Relaxed structures: AuCu5

Films of AuCu5 with (100) faces were cut to different thicknesses. Each has the bulk's composition, and bare surfaces. The in-plane lattice was held at the bulk's, and all atoms relaxed.

AuCu5 (Cmmm), relaxed in r2SCAN+SOC:
{"group": "Cmmm", "cell": {"a": 3.682, "b": 11.021, "c": 3.691}, "sites": [["Au", "2c", 0, 0.5, 0.5], ["Cu", "2a", 0, 0, 0], ["Cu", "4i", 0, 0.3278, 0], ["Cu", "4j", 0, 0.1723, 0.5]]}

The (100) surface of AuCu5 (Cmmm), 3.7 Å film, relaxed in r2SCAN:
12
Lattice="11.0307 0 0 0 3.6931 0 0 0 14.8341" pbc="T T F"
Au 0 1.847 6.309
Cu 1.918 0 6.543
Cu 9.113 0 6.543
Cu 3.701 1.847 6.634
Cu 7.33 1.847 6.634
Cu 5.515 0 6.66
Cu 0 0 8.174
Cu 1.814 1.847 8.201
Cu 9.216 1.847 8.201
Cu 3.598 0 8.292
Cu 7.433 0 8.292
Au 5.515 1.847 8.525

The (100) surface of AuCu5 (Cmmm), 3.7 Å film, relaxed in PBEsol:
12
Lattice="10.9735 0 0 0 3.675 0 0 0 14.8341" pbc="T T F"
Au 0 1.838 6.33
Cu 1.902 0 6.544
Cu 9.071 0 6.544
Cu 3.676 1.838 6.627
Cu 7.297 1.838 6.627
Cu 5.487 0 6.653
Cu 0 0 8.181
Cu 1.81 1.838 8.207
Cu 9.163 1.838 8.207
Cu 3.584 0 8.29
Cu 7.389 0 8.29
Au 5.487 1.838 8.504

The (100) surface of AuCu5 (Cmmm), 3.7 Å film, relaxed in r2SCAN+SOC:
12
Lattice="11.0203 0 0 0 3.6905 0 0 0 14.8341" pbc="T T F"
Au 0 1.845 6.343
Cu 1.906 0 6.547
Cu 9.114 0 6.547
Cu 5.51 0 6.641
Cu 3.688 1.845 6.623
Cu 7.332 1.845 6.623
Cu 0 0 8.193
Cu 1.822 1.845 8.211
Cu 9.198 1.845 8.211
Cu 3.604 0 8.287
Cu 7.416 0 8.287
Au 5.51 1.845 8.491

The (100) surface of AuCu5 (Cmmm), 5.5 Å film, relaxed in r2SCAN:
18
Lattice="11.0307 0 0 0 3.6931 0 0 0 16.6682" pbc="T T F"
Au 0 1.847 6.415
Cu 5.515 0 6.529
Cu 1.875 0 6.587
Cu 9.156 0 6.587
Cu 3.604 1.847 6.577
Cu 7.427 1.847 6.577
Cu 0 0 8.334
Cu 3.61 0 8.334
Cu 7.42 0 8.334
Cu 1.848 1.847 8.334
Au 5.515 1.847 8.334
Cu 9.182 1.847 8.334
Cu 1.875 0 10.081
Cu 5.515 0 10.139
Cu 9.156 0 10.081
Cu 3.604 1.847 10.091
Cu 7.427 1.847 10.091
Au 0 1.847 10.253

The (100) surface of AuCu5 (Cmmm), 5.5 Å film, relaxed in PBEsol:
18
Lattice="10.9735 0 0 0 3.675 0 0 0 16.6682" pbc="T T F"
Au 0 1.838 6.429
Cu 5.487 0 6.532
Cu 1.864 0 6.591
Cu 9.109 0 6.591
Cu 3.588 1.838 6.579
Cu 7.385 1.838 6.579
Cu 0 0 8.334
Cu 3.598 0 8.334
Cu 7.375 0 8.334
Cu 1.839 1.838 8.334
Au 5.487 1.838 8.334
Cu 9.134 1.838 8.334
Cu 1.864 0 10.077
Cu 5.487 0 10.136
Cu 9.109 0 10.077
Cu 3.588 1.838 10.089
Cu 7.385 1.838 10.089
Au 0 1.838 10.24

The (100) surface of AuCu5 (Cmmm), 5.5 Å film, relaxed in r2SCAN+SOC:
18
Lattice="11.0203 0 0 0 3.6905 0 0 0 16.6682" pbc="T T F"
Au 0 1.845 6.425
Cu 5.51 0 6.535
Cu 1.867 0 6.582
Cu 9.153 0 6.582
Cu 3.598 1.845 6.581
Cu 7.422 1.845 6.581
Cu 0 0 8.334
Cu 3.606 0 8.334
Cu 7.414 0 8.334
Cu 1.843 1.845 8.334
Au 5.51 1.845 8.334
Cu 9.178 1.845 8.334
Cu 1.867 0 10.086
Cu 5.51 0 10.133
Cu 9.153 0 10.086
Cu 3.598 1.845 10.087
Cu 7.422 1.845 10.087
Au 0 1.845 10.244

The (100) surface of AuCu5 (Cmmm), 7.3 Å film, relaxed in r2SCAN:
24
Lattice="11.0307 0 0 0 3.6931 0 0 0 18.5023" pbc="T T F"
Au 0 1.847 6.391
Cu 5.515 0 6.531
Cu 1.901 0 6.57
Cu 9.129 0 6.57
Cu 3.634 1.847 6.568
Cu 7.396 1.847 6.568
Cu 0 0 8.273
Cu 3.623 0 8.346
Cu 7.407 0 8.346
Cu 1.89 1.847 8.307
Cu 9.141 1.847 8.307
Au 5.515 1.847 8.353
Au 0 1.847 10.149
Cu 1.892 0 10.156
Cu 5.515 0 10.229
Cu 9.139 0 10.156
Cu 3.625 1.847 10.195
Cu 7.405 1.847 10.195
Cu 3.614 0 11.932
Cu 7.417 0 11.932
Cu 1.881 1.847 11.934
Cu 9.15 1.847 11.934
Cu 0 0 11.972
Au 5.515 1.847 12.111

The (100) surface of AuCu5 (Cmmm), 7.3 Å film, relaxed in PBEsol:
24
Lattice="10.9735 0 0 0 3.675 0 0 0 18.5023" pbc="T T F"
Au 0 1.838 6.414
Cu 5.487 0 6.543
Cu 1.887 0 6.582
Cu 9.086 0 6.582
Cu 3.616 1.838 6.578
Cu 7.357 1.838 6.578
Cu 0 0 8.281
Cu 1.878 1.838 8.313
Cu 9.095 1.838 8.313
Cu 3.609 0 8.351
Cu 7.365 0 8.351
Au 5.487 1.838 8.356
Au 0 1.838 10.146
Cu 1.878 0 10.151
Cu 5.487 0 10.222
Cu 9.095 0 10.151
Cu 3.609 1.838 10.189
Cu 7.365 1.838 10.189
Cu 3.599 0 11.92
Cu 7.374 0 11.92
Cu 1.871 1.838 11.924
Cu 9.103 1.838 11.924
Cu 0 0 11.96
Au 5.487 1.838 12.088

The (100) surface of AuCu5 (Cmmm), 7.3 Å film, relaxed in r2SCAN+SOC:
24
Lattice="11.0203 0 0 0 3.6905 0 0 0 18.5023" pbc="T T F"
Au 0 1.845 6.41
Cu 5.51 0 6.532
Cu 1.89 0 6.571
Cu 9.13 0 6.571
Cu 3.624 1.845 6.571
Cu 7.396 1.845 6.571
Cu 0 0 8.285
Cu 3.62 0 8.344
Cu 7.4 0 8.344
Cu 1.884 1.845 8.313
Au 5.51 1.845 8.344
Cu 9.136 1.845 8.313
Cu 1.89 0 10.159
Cu 5.51 0 10.218
Cu 9.13 0 10.159
Au 0 1.845 10.159
Cu 3.626 1.845 10.19
Cu 7.394 1.845 10.19
Cu 3.62 0 11.931
Cu 7.4 0 11.931
Cu 1.886 1.845 11.931
Cu 9.135 1.845 11.931
Cu 0 0 11.97
Au 5.51 1.845 12.092

The (100) surface of AuCu5 (Cmmm), 9.2 Å film, relaxed in r2SCAN:
30
Lattice="11.0307 0 0 0 3.6931 0 0 0 20.3364" pbc="T T F"
Au 0 1.847 6.403
Cu 5.515 0 6.53
Cu 1.886 0 6.574
Cu 9.144 0 6.574
Cu 3.616 1.847 6.573
Cu 7.415 1.847 6.573
Cu 0 0 8.285
Cu 3.613 0 8.327
Cu 7.417 0 8.327
Cu 1.875 1.847 8.311
Au 5.515 1.847 8.326
Cu 9.156 1.847 8.311
Cu 1.886 0 10.168
Cu 5.515 0 10.168
Cu 9.145 0 10.168
Au 0 1.847 10.168
Cu 3.596 1.847 10.168
Cu 7.435 1.847 10.168
Cu 3.613 0 12.009
Cu 7.417 0 12.009
Cu 1.875 1.847 12.025
Au 5.515 1.847 12.011
Cu 9.156 1.847 12.025
Cu 0 0 12.051
Cu 1.886 0 13.762
Cu 5.515 0 13.806
Cu 9.144 0 13.762
Cu 3.616 1.847 13.763
Cu 7.415 1.847 13.763
Au 0 1.847 13.933

The (100) surface of AuCu5 (Cmmm), 9.2 Å film, relaxed in PBEsol:
30
Lattice="10.9735 0 0 0 3.675 0 0 0 20.3364" pbc="T T F"
Au 0 1.838 6.43
Cu 5.487 0 6.546
Cu 1.874 0 6.59
Cu 9.1 0 6.59
Cu 3.599 1.838 6.587
Cu 7.374 1.838 6.587
Cu 0 0 8.298
Cu 3.599 0 8.339
Cu 7.374 0 8.339
Cu 1.863 1.838 8.322
Au 5.487 1.838 8.336
Cu 9.11 1.838 8.322
Cu 1.873 0 10.168
Cu 5.487 0 10.168
Cu 9.101 0 10.168
Au 0 1.838 10.168
Cu 3.581 1.838 10.168
Cu 7.393 1.838 10.168
Cu 0 0 12.038
Cu 3.599 0 11.997
Cu 7.374 0 11.997
Cu 1.863 1.838 12.014
Au 5.487 1.838 12.001
Cu 9.11 1.838 12.014
Cu 1.874 0 13.746
Cu 9.1 0 13.746
Cu 3.599 1.838 13.749
Cu 7.374 1.838 13.749
Cu 5.487 0 13.79
Au 0 1.838 13.906

The (100) surface of AuCu5 (Cmmm), 9.2 Å film, relaxed in r2SCAN+SOC:
30
Lattice="11.0203 0 0 0 3.6905 0 0 0 20.3364" pbc="T T F"
Au 0 1.845 6.42
Cu 5.51 0 6.537
Cu 1.878 0 6.577
Cu 9.143 0 6.577
Cu 3.611 1.845 6.579
Cu 7.409 1.845 6.579
Cu 0 0 8.293
Cu 3.612 0 8.33
Cu 7.408 0 8.33
Cu 1.872 1.845 8.316
Au 5.51 1.845 8.325
Cu 9.149 1.845 8.316
Cu 1.883 0 10.168
Cu 5.51 0 10.168
Cu 9.137 0 10.168
Au 0 1.845 10.168
Cu 3.598 1.845 10.168
Cu 7.422 1.845 10.168
Cu 0 0 12.044
Cu 3.612 0 12.007
Cu 7.408 0 12.007
Cu 1.872 1.845 12.021
Au 5.51 1.845 12.011
Cu 9.149 1.845 12.021
Cu 1.878 0 13.76
Cu 5.51 0 13.799
Cu 9.143 0 13.76
Cu 3.611 1.845 13.757
Cu 7.409 1.845 13.757
Au 0 1.845 13.916
